Relaxed structures: Ba2CdSeO6

In Ba2CdSeO6, every Ba atom was replaced by Ca, Sr or Pb. Each began in the structure of Ba2CdSeO6, and the atoms and the lattice relaxed within its symmetry.

Ba2CdSeO6 (Fm-3m), relaxed in rev-vdW-DF2 (VASP):
{"group": "Fm-3m", "cell": {"a": 8.213}, "sites": [["Ba", "8c", 0.25, 0.25, 0.25], ["Cd", "4a", 0, 0, 0], ["O", "24e", 0, 0, 0.2751], ["Se", "4b", 0, 0, 0.5]]}

Ba2CdSeO6 (Fm-3m), relaxed in BEEF-vdW (VASP):
{"group": "Fm-3m", "cell": {"a": 8.31}, "sites": [["Ba", "8c", 0.25, 0.25, 0.25], ["Cd", "4a", 0, 0, 0], ["O", "24e", 0, 0, 0.2765], ["Se", "4b", 0, 0, 0.5]]}

Ba2CdSeO6 (Fm-3m), relaxed in SCAN (VASP):
{"group": "Fm-3m", "cell": {"a": 8.179}, "sites": [["Ba", "8c", 0.25, 0.25, 0.25], ["Cd", "4a", 0, 0, 0], ["O", "24e", 0, 0, 0.2766], ["Se", "4b", 0, 0, 0.5]]}

Ba2CdSeO6 (Fm-3m), relaxed in r2SCANh (VASP):
{"group": "Fm-3m", "cell": {"a": 8.159}, "sites": [["Ba", "8c", 0.25, 0.25, 0.25], ["Cd", "4a", 0, 0, 0], ["O", "24e", 0, 0, 0.278], ["Se", "4b", 0, 0, 0.5]]}

Ba2CdSeO6 (Fm-3m), relaxed in vdW-DF-cx (SIESTA):
{"group": "Fm-3m", "cell": {"a": 8.242}, "sites": [["Ba", "8c", 0.25, 0.25, 0.25], ["Cd", "4a", 0, 0, 0], ["O", "24e", 0, 0, 0.2711], ["Se", "4b", 0, 0, 0.5]]}

Ca2CdSeO6 (Fm-3m), unstable to distortion according to a learned potential, relaxed in PBEsol (GPAW):
{"group": "Fm-3m", "cell": {"a": 7.868}, "sites": [["Ca", "8c", 0.25, 0.25, 0.25], ["Cd", "4a", 0, 0, 0], ["O", "24e", 0, 0, 0.2722], ["Se", "4b", 0, 0, 0.5]]}

Ca2CdSeO6 (Fm-3m), unstable to distortion according to a learned potential, relaxed in r2SCAN (VASP):
{"group": "Fm-3m", "cell": {"a": 7.894}, "sites": [["Ca", "8c", 0.25, 0.25, 0.25], ["Cd", "4a", 0, 0, 0], ["O", "24e", 0, 0, 0.274], ["Se", "4b", 0, 0, 0.5]]}

Ca2CdSeO6 (Fm-3m), unstable to distortion according to a learned potential, relaxed in BEEF-vdW (VASP):
{"group": "Fm-3m", "cell": {"a": 8.019}, "sites": [["Ca", "8c", 0.25, 0.25, 0.25], ["Cd", "4a", 0, 0, 0], ["O", "24e", 0, 0, 0.2739], ["Se", "4b", 0, 0, 0.5]]}

Ca2CdSeO6 (Fm-3m), unstable to distortion according to a learned potential, relaxed in SCAN (VASP):
{"group": "Fm-3m", "cell": {"a": 7.882}, "sites": [["Ca", "8c", 0.25, 0.25, 0.25], ["Cd", "4a", 0, 0, 0], ["O", "24e", 0, 0, 0.2736], ["Se", "4b", 0, 0, 0.5]]}

Ca2CdSeO6 (Fm-3m), unstable to distortion according to a learned potential, relaxed in r2SCANh (VASP):
{"group": "Fm-3m", "cell": {"a": 7.87}, "sites": [["Ca", "8c", 0.25, 0.25, 0.25], ["Cd", "4a", 0, 0, 0], ["O", "24e", 0, 0, 0.2747], ["Se", "4b", 0, 0, 0.5]]}

Sr2CdSeO6 (Fm-3m), unstable to distortion according to a learned potential, relaxed in PBEsol (GPAW):
{"group": "Fm-3m", "cell": {"a": 7.974}, "sites": [["Cd", "4a", 0, 0, 0], ["O", "24e", 0, 0, 0.2732], ["Se", "4b", 0, 0, 0.5], ["Sr", "8c", 0.25, 0.25, 0.25]]}

Sr2CdSeO6 (Fm-3m), unstable to distortion according to a learned potential, relaxed in r2SCAN (VASP):
{"group": "Fm-3m", "cell": {"a": 8.008}, "sites": [["Cd", "4a", 0, 0, 0], ["O", "24e", 0, 0, 0.2751], ["Se", "4b", 0, 0, 0.5], ["Sr", "8c", 0.25, 0.25, 0.25]]}

Sr2CdSeO6 (Fm-3m), unstable to distortion according to a learned potential, relaxed in BEEF-vdW (VASP):
{"group": "Fm-3m", "cell": {"a": 8.137}, "sites": [["Cd", "4a", 0, 0, 0], ["O", "24e", 0, 0, 0.2749], ["Se", "4b", 0, 0, 0.5], ["Sr", "8c", 0.25, 0.25, 0.25]]}

Sr2CdSeO6 (Fm-3m), unstable to distortion according to a learned potential, relaxed in SCAN (VASP):
{"group": "Fm-3m", "cell": {"a": 7.999}, "sites": [["Cd", "4a", 0, 0, 0], ["O", "24e", 0, 0, 0.2747], ["Se", "4b", 0, 0, 0.5], ["Sr", "8c", 0.25, 0.25, 0.25]]}

Sr2CdSeO6 (Fm-3m), unstable to distortion according to a learned potential, relaxed in r2SCANh (VASP):
{"group": "Fm-3m", "cell": {"a": 7.982}, "sites": [["Cd", "4a", 0, 0, 0], ["O", "24e", 0, 0, 0.2758], ["Se", "4b", 0, 0, 0.5], ["Sr", "8c", 0.25, 0.25, 0.25]]}

Pb2CdSeO6 (Fm-3m), unstable to distortion according to a learned potential, relaxed in PBEsol (GPAW):
{"group": "Fm-3m", "cell": {"a": 8.014}, "sites": [["Cd", "4a", 0, 0, 0], ["O", "24e", 0, 0, 0.2737], ["Pb", "8c", 0.25, 0.25, 0.25], ["Se", "4b", 0, 0, 0.5]]}

Pb2CdSeO6 (Fm-3m), unstable to distortion according to a learned potential, relaxed in r2SCAN (VASP):
{"group": "Fm-3m", "cell": {"a": 8.054}, "sites": [["Cd", "4a", 0, 0, 0], ["O", "24e", 0, 0, 0.2759], ["Pb", "8c", 0.25, 0.25, 0.25], ["Se", "4b", 0, 0, 0.5]]}

Pb2CdSeO6 (Fm-3m), unstable to distortion according to a learned potential, relaxed in rev-vdW-DF2 (VASP):
{"group": "Fm-3m", "cell": {"a": 8.07}, "sites": [["Cd", "4a", 0, 0, 0], ["O", "24e", 0, 0, 0.2739], ["Pb", "8c", 0.25, 0.25, 0.25], ["Se", "4b", 0, 0, 0.5]]}

Pb2CdSeO6 (Fm-3m), unstable to distortion according to a learned potential, relaxed in BEEF-vdW (VASP):
{"group": "Fm-3m", "cell": {"a": 8.187}, "sites": [["Cd", "4a", 0, 0, 0], ["O", "24e", 0, 0, 0.2756], ["Pb", "8c", 0.25, 0.25, 0.25], ["Se", "4b", 0, 0, 0.5]]}

Pb2CdSeO6 (Fm-3m), unstable to distortion according to a learned potential, relaxed in SCAN (VASP):
{"group": "Fm-3m", "cell": {"a": 8.045}, "sites": [["Cd", "4a", 0, 0, 0], ["O", "24e", 0, 0, 0.2754], ["Pb", "8c", 0.25, 0.25, 0.25], ["Se", "4b", 0, 0, 0.5]]}

Pb2CdSeO6 (Fm-3m), unstable to distortion according to a learned potential, relaxed in r2SCANh (VASP):
{"group": "Fm-3m", "cell": {"a": 8.029}, "sites": [["Cd", "4a", 0, 0, 0], ["O", "24e", 0, 0, 0.2766], ["Pb", "8c", 0.25, 0.25, 0.25], ["Se", "4b", 0, 0, 0.5]]}

Pb2CdSeO6 (Fm-3m), unstable to distortion according to a learned potential, relaxed in vdW-DF-cx (SIESTA):
{"group": "Fm-3m", "cell": {"a": 8.128}, "sites": [["Cd", "4a", 0, 0, 0], ["O", "24e", 0, 0, 0.2703], ["Pb", "8c", 0.25, 0.25, 0.25], ["Se", "4b", 0, 0, 0.5]]}

Sr2CdSeO6 (Fm-3m), held on the lattice of Ba2CdSeO6, relaxed in HSE06 (VASP):
{"group": "Fm-3m", "cell": {"a": 8.164}, "sites": [["Cd", "4a", 0, 0, 0], ["O", "24e", 0, 0, 0.2782], ["Se", "4b", 0, 0, 0.5], ["Sr", "8c", 0.25, 0.25, 0.25]]}

Sr2CdSeO6 (Fm-3m), held on the lattice of Ba2CdSeO6, relaxed in PBEsol (GPAW):
{"group": "Fm-3m", "cell": {"a": 8.152}, "sites": [["Cd", "4a", 0, 0, 0], ["O", "24e", 0, 0, 0.2748], ["Se", "4b", 0, 0, 0.5], ["Sr", "8c", 0.25, 0.25, 0.25]]}

Sr2CdSeO6 (Fm-3m), held on the lattice of Ba2CdSeO6, relaxed in r2SCAN (VASP):
{"group": "Fm-3m", "cell": {"a": 8.185}, "sites": [["Cd", "4a", 0, 0, 0], ["O", "24e", 0, 0, 0.2768], ["Se", "4b", 0, 0, 0.5], ["Sr", "8c", 0.25, 0.25, 0.25]]}

Sr2CdSeO6 (Fm-3m), held on the lattice of Ba2CdSeO6, relaxed in BEEF-vdW (VASP):
{"group": "Fm-3m", "cell": {"a": 8.31}, "sites": [["Cd", "4a", 0, 0, 0], ["O", "24e", 0, 0, 0.2762], ["Se", "4b", 0, 0, 0.5], ["Sr", "8c", 0.25, 0.25, 0.25]]}

Sr2CdSeO6 (Fm-3m), held on the lattice of Ba2CdSeO6, relaxed in SCAN (VASP):
{"group": "Fm-3m", "cell": {"a": 8.18}, "sites": [["Cd", "4a", 0, 0, 0], ["O", "24e", 0, 0, 0.2762], ["Se", "4b", 0, 0, 0.5], ["Sr", "8c", 0.25, 0.25, 0.25]]}

Sr2CdSeO6 (Fm-3m), held on the lattice of Ba2CdSeO6, relaxed in r2SCANh (VASP):
{"group": "Fm-3m", "cell": {"a": 8.16}, "sites": [["Cd", "4a", 0, 0, 0], ["O", "24e", 0, 0, 0.2776], ["Se", "4b", 0, 0, 0.5], ["Sr", "8c", 0.25, 0.25, 0.25]]}
